Relaxed structures: Fe2CoAl

In Fe2CoAl, one Al atom in 8 was replaced by Si, Ga or Ge. All runs used one cell of 32 atoms, in which the atoms and the lattice relaxed.

Fe2CoAl (F-43m), spin-polarized, relaxed in r2SCAN (doubtful):
{"group": "F-43m", "cell": {"a": 5.715}, "sites": [["Al", "4c", 0.25, 0.25, 0.25], ["Co", "4b", 0, 0, 0.5], ["Fe", "4a", 0, 0, 0], ["Fe", "4d", 0.25, 0.25, 0.75]]}

Si substituting for Al in Fe2CoAl (F-43m), 1 in 8, spin-polarized, relaxed in PBEsol:
{"group": "F-43m", "cell": {"a": 11.223}, "sites": [["Al", "4b", 0, 0, 0.5], ["Al", "24g", 0.0001, 0.25, 0.25], ["Co", "16e", 0.1227, 0.1227, 0.8773], ["Co", "16e", 0.1254, 0.1254, 0.3746], ["Fe", "4c", 0.25, 0.25, 0.25], ["Fe", "4d", 0.25, 0.25, 0.75], ["Fe", "16e", 0.1224, 0.1224, 0.1224], ["Fe", "16e", 0.1253, 0.1253, 0.6252], ["Fe", "24f", 0, 0, 0.2513], ["Si", "4a", 0, 0, 0]]}

Si substituting for Al in Fe2CoAl (F-43m), 1 in 8, spin-polarized, relaxed in r2SCAN (doubtful):
{"group": "F-43m", "cell": {"a": 11.392}, "sites": [["Al", "4b", 0, 0, 0.5], ["Al", "24g", 0.0001, 0.25, 0.75], ["Co", "16e", 0.1221, 0.1221, 0.8779], ["Co", "16e", 0.1251, 0.1251, 0.3749], ["Fe", "4c", 0.25, 0.25, 0.25], ["Fe", "4d", 0.25, 0.25, 0.75], ["Fe", "16e", 0.1224, 0.1224, 0.1224], ["Fe", "16e", 0.1254, 0.1254, 0.6254], ["Fe", "24f", 0, 0, 0.2515], ["Si", "4a", 0, 0, 0]]}

Ga substituting for Al in Fe2CoAl (F-43m), 1 in 8, spin-polarized, relaxed in PBEsol:
{"group": "F-43m", "cell": {"a": 11.257}, "sites": [["Al", "4b", 0, 0, 0.5], ["Al", "24g", 0.0001, 0.25, 0.25], ["Co", "16e", 0.125, 0.125, 0.375], ["Co", "16e", 0.1252, 0.1252, 0.8748], ["Fe", "4c", 0.25, 0.25, 0.25], ["Fe", "4d", 0.25, 0.25, 0.75], ["Fe", "16e", 0.125, 0.125, 0.125], ["Fe", "16e", 0.125, 0.125, 0.625], ["Fe", "24f", 0, 0, 0.2505], ["Ga", "4a", 0, 0, 0]]}

Ga substituting for Al in Fe2CoAl (F-43m), 1 in 8, spin-polarized, relaxed in r2SCAN (doubtful):
{"group": "F-43m", "cell": {"a": 11.432}, "sites": [["Al", "4b", 0, 0, 0.5], ["Al", "24g", 0.0007, 0.25, 0.25], ["Co", "16e", 0.1251, 0.1251, 0.3749], ["Co", "16e", 0.1253, 0.1253, 0.8747], ["Fe", "4c", 0.25, 0.25, 0.25], ["Fe", "4d", 0.25, 0.25, 0.75], ["Fe", "16e", 0.1244, 0.1244, 0.1244], ["Fe", "16e", 0.1252, 0.1252, 0.6252], ["Fe", "24f", 0, 0, 0.2507], ["Ga", "4a", 0, 0, 0]]}

Ge substituting for Al in Fe2CoAl (F-43m), 1 in 8, spin-polarized, relaxed in PBEsol:
{"group": "F-43m", "cell": {"a": 11.249}, "sites": [["Al", "4b", 0, 0, 0.5], ["Al", "24g", 0.0001, 0.25, 0.25], ["Co", "16e", 0.1244, 0.1244, 0.8756], ["Co", "16e", 0.1253, 0.1253, 0.3747], ["Fe", "4c", 0.25, 0.25, 0.25], ["Fe", "4d", 0.25, 0.25, 0.75], ["Fe", "16e", 0.1241, 0.1241, 0.1241], ["Fe", "16e", 0.1251, 0.1251, 0.6251], ["Fe", "24f", 0, 0, 0.2518], ["Ge", "4a", 0, 0, 0]]}

Ge substituting for Al in Fe2CoAl (F-43m), 1 in 8, spin-polarized, relaxed in r2SCAN (doubtful):
{"group": "F-43m", "cell": {"a": 11.421}, "sites": [["Al", "4b", 0, 0, 0.5], ["Al", "24g", 0.0007, 0.25, 0.25], ["Co", "16e", 0.1244, 0.1244, 0.8756], ["Co", "16e", 0.125, 0.125, 0.375], ["Fe", "4c", 0.25, 0.25, 0.25], ["Fe", "4d", 0.25, 0.25, 0.75], ["Fe", "16e", 0.1241, 0.1241, 0.1241], ["Fe", "16e", 0.1254, 0.1254, 0.6254], ["Fe", "24f", 0, 0, 0.2516], ["Ge", "4a", 0, 0, 0]]}
